Hexagonal Cs2ThF6 from first principles

Cs2ThF6 was derived from K2ThF6 (P-62m) by replacing K by Cs.

Method
The geometry is from r2SCAN (our DFT code, 500 eV cutoff) under symmetry constraints. Single-point runs followed with the hybrid HSE06 (VASP). Values from PBEsol (our DFT code) and the machine-learned potential SevenNet-0 follow a separate relaxation.

Computing times, on virtual CPUs of a shared Intel Xeon (Granite Rapids) server
Method | k-points | One run
r2SCAN (our DFT code) | 5×5×7 | 70 s on 1 CPU
PBEsol (our DFT code) | 5×5×7 | 52 s on 1 CPU
LAK (VASP) | 5×5×7 | not given
HSE06 (VASP) | 3×3×4 | not given
SevenNet-0 | n/a | under 1 s on 1 CPU
One run is the wall time to compute the 9-atom cell from scratch, at fixed geometry with those k-points, plus any analysis of its bands, orbitals and charges, which differs between methods.

Spin-orbit coupling is left out of the properties listed below, though the crystal holds Th.

Structure
Hexagonal, P-62m (No. 189), with a = 7.209 Å, c = 3.873 Å
F 3g (0, 0.2094, 1/2), 3f (0, 0.6831, 0)
Cs 2d (1/3, 2/3, 1/2)
Th 1a (0, 0, 0)

Properties
Band gap (eV): r2SCAN gives 7.02, HSE06 gives 8.61, PBEsol gives 6.37
Formation energy (eV/atom): r2SCAN gives −3.870, PBEsol gives −3.598, SevenNet-0 gives −3.559
Volume per atom (Å³): r2SCAN gives 19.37, PBEsol gives 18.91, SevenNet-0 gives 20.06
Mean static permittivity: r2SCAN gives 8.3, PBEsol gives 9.2
Bulk modulus (GPa): r2SCAN gives 45, PBEsol gives 44, SevenNet-0 gives 40
Harmonic-mean electron mass (m_e): r2SCAN gives 1.228, PBEsol gives 0.983
Mean electronic permittivity: r2SCAN gives 2.41, PBEsol gives 2.57
Shear modulus (GPa): r2SCAN gives 18, PBEsol gives 17, SevenNet-0 gives 16
Debye temperature from elasticity (K): r2SCAN gives 220, PBEsol gives 214, SevenNet-0 gives 205
Highest TO phonon at Γ (cm⁻¹): r2SCAN gives 441, PBEsol gives 438, SevenNet-0 gives 425

In r2SCAN the gap is indirect; the valence edge is mainly F p.

Stability
At 0 K, r2SCAN finds no imaginary vibration at the zone centre.